Relaxed structures: Sc2InAlN4

Biaxial strain was applied to Sc2InAlN4 in the (001) plane. Positive strain is tensile. Indices refer to the conventional cell of the ordered crystal (Pmmm). The atoms and the rest of the lattice relaxed, so that the only stress is the imposed one.

Sc2InAlN4 (Pmmm), -1.5% biaxial strain in the (001) plane, relaxed in PBE (Quantum ESPRESSO):
{"group": "Pmmm", "cell": {"a": 3.083, "b": 4.444, "c": 6.383}, "sites": [["Al", "1c", 0, 0, 0.5], ["In", "1a", 0, 0, 0], ["N", "1e", 0, 0.5, 0], ["N", "1g", 0, 0.5, 0.5], ["N", "2s", 0.5, 0, 0.2811], ["Sc", "2t", 0.5, 0.5, 0.2586]]}

Sc2InAlN4 (Pmmm), -0.75% biaxial strain in the (001) plane, relaxed in PBE (Quantum ESPRESSO):
{"group": "Pmmm", "cell": {"a": 3.106, "b": 4.478, "c": 6.358}, "sites": [["Al", "1c", 0, 0, 0.5], ["In", "1a", 0, 0, 0], ["N", "1e", 0, 0.5, 0], ["N", "1g", 0, 0.5, 0.5], ["N", "2s", 0.5, 0, 0.2806], ["Sc", "2t", 0.5, 0.5, 0.2583]]}

Sc2InAlN4 (Pmmm), +0.75% biaxial strain in the (001) plane, relaxed in PBE (Quantum ESPRESSO):
{"group": "Pmmm", "cell": {"a": 3.153, "b": 4.546, "c": 6.313}, "sites": [["Al", "1c", 0, 0, 0.5], ["In", "1a", 0, 0, 0], ["N", "1e", 0, 0.5, 0], ["N", "1g", 0, 0.5, 0.5], ["N", "2s", 0.5, 0, 0.2797], ["Sc", "2t", 0.5, 0.5, 0.2577]]}

Sc2InAlN4 (Pmmm), +1.5% biaxial strain in the (001) plane, relaxed in PBE (Quantum ESPRESSO):
{"group": "Pmmm", "cell": {"a": 3.177, "b": 4.58, "c": 6.293}, "sites": [["Al", "1c", 0, 0, 0.5], ["In", "1a", 0, 0, 0], ["N", "1e", 0, 0.5, 0], ["N", "1g", 0, 0.5, 0.5], ["N", "2s", 0.5, 0, 0.2793], ["Sc", "2t", 0.5, 0.5, 0.2575]]}

Sc2InAlN4 (Pmmm), +1.5% biaxial strain in the (001) plane, other dimensions held, relaxed in PBE (Quantum ESPRESSO):
{"group": "Pmmm", "cell": {"a": 3.177, "b": 4.58, "c": 6.335}, "sites": [["Al", "1c", 0, 0, 0.5], ["In", "1a", 0, 0, 0], ["N", "1e", 0, 0.5, 0], ["N", "1g", 0, 0.5, 0.5], ["N", "2s", 0.5, 0, 0.2796], ["Sc", "2t", 0.5, 0.5, 0.2578]]}
